Tetragonal CuYGeS4 from first principles

This crystal was modelled from CuInGeS4 (I-4) by replacing In by Y.

Structure relaxed by PBEsol in our DFT code. Also run on that structure: the hybrid HSE06 (VASP). Relaxed separately: r2SCAN (our DFT code).

Computing times, on virtual CPUs of a shared AMD EPYC server
Method | k-points | One run
PBEsol (our DFT code) | 6×6×6 | 25 s on 1 CPU
r2SCAN (our DFT code) | 6×6×6 | 28 s on 1 CPU
TASK (GPAW) | 6×6×6 | not given
HSE06 (VASP) | 3×3×3 | not given
DD-RSH-CAM (our DFT code) | 3×3×3 | 41 s on 1 CPU
One run is the wall time to compute the 7-atom cell from scratch, at fixed geometry with those k-points, plus any analysis of its bands, orbitals and charges, which differs between methods. One run of DD-RSH-CAM (our DFT code) leaves out the run for its permittivity.

The cell's proportions changed by 60% as it relaxed. A machine-learned potential finds that this structure, once disturbed, distorts and gains at least 21 meV per atom. The formation energy's elemental references include the S8 molecule.

data_CuYGeS4
_symmetry_space_group_name_H-M 'I-4'
_symmetry_Int_Tables_number 82
_cell_length_a 6.296
_cell_length_b 6.296
_cell_length_c 7.183
_cell_angle_alpha 90
_cell_angle_beta 90
_cell_angle_gamma 90
loop_
_atom_site_label
_atom_site_fract_x
_atom_site_fract_y
_atom_site_fract_z
S1 0.2952 0.2702 0.3461
Cu1 0 0 0
Ge1 0.5 0 0.25
Y1 0 0 0.5

Y has 8 S at 2.75 to 3.15 Å; Cu has 4 S at 2.23 Å; Ge has 4 S at 2.24 Å.

At 0 K, PBEsol finds no imaginary vibration at the zone centre, though r2SCAN finds it unstable against strain.

Property | PBEsol | HSE06 | r2SCAN
Band gap (eV) | 0.94 | 2.06 | 1.55
Formation energy (eV/atom) | −0.886 | n/a | −1.020
Volume per atom (Å³) | 20.34 | n/a | 22.50
Mean static permittivity | n/a | n/a | 13.7
Bulk modulus (GPa) | 37 | n/a | n/a
Harmonic-mean electron mass (m_e) | 0.371 | n/a | 2.198

In PBEsol the gap is indirect; the valence edge is mainly S p and Cu d; the conduction edge is mainly S p and Ge s. The machine-learned potential PET-OMat-S has no result, as it relaxes the crystal to another structure.